Ir2PtCuAl8 (C222)

The starting structure is that of Al2Cu (I4/mcm), with 1/2 of the Cu replaced by Ir and 1/4 of the Cu replaced by Pt in one ordered arrangement.

The geometry is from PBEsol (GPAW, 550 eV cutoff) under symmetry constraints. Values from the machine-learned potential MACE-MPA-0 follow a separate relaxation.

Computing times, on virtual CPUs of a shared server
Method | k-points | One run
PBEsol (GPAW) | 7×7×4 | 2.4 min on 4 CPUs
MACE-MPA-0 | n/a | under 1 s on 1 CPU
One run is the wall time to compute the 12-atom cell from scratch, at fixed geometry with those k-points, plus any analysis of its bands, orbitals and charges, which differs between methods.

A machine-learned potential finds that this structure, once disturbed, distorts and gains at least 8 meV per atom. The density of states is a broadened average over interpolated bands, and can be 20% or more from the value at the Fermi level itself. The k-mesh alone can make changes of about 3% in the density of states, so its trend here is hardly resolved. A review of the runs doubts the density of states, as the average over energy may be far from the value at the Fermi level itself, and can even change the other way.

Property | PBEsol | MACE-MPA-0
Formation energy (eV/atom) | −0.515 | −0.572
Volume per atom (Å³) | 15.55 | 15.73
Bulk modulus (GPa) | n/a | 145
Density of states within 0.4 eV of E_F (states/eV per atom) | 0.43 | n/a

It has no band gap in PBEsol.

At 0 K, MACE-MPA-0 finds no imaginary vibration in a supercell of 48 atoms.

The crystal is orthorhombic (C222). Its primitive cell in extended XYZ format, in Å:
12
Lattice="0 -4.2255 -2.6165 0 4.2255 -2.6165 8.441 0 0" pbc="T T T"
Al 6.34 0.711 -3.92
Al 4.951 2.113 -1.308
Al 7.75 2.113 -1.308
Al 6.34 -0.711 -1.313
Al 2.101 0.711 -1.313
Al 0.691 -2.113 -1.308
Al 3.49 -2.113 -1.308
Al 2.101 -0.711 -3.92
Cu 0 0 -2.617
Ir 0 0 0
Ir 4.221 0 -2.617
Pt 4.221 0 0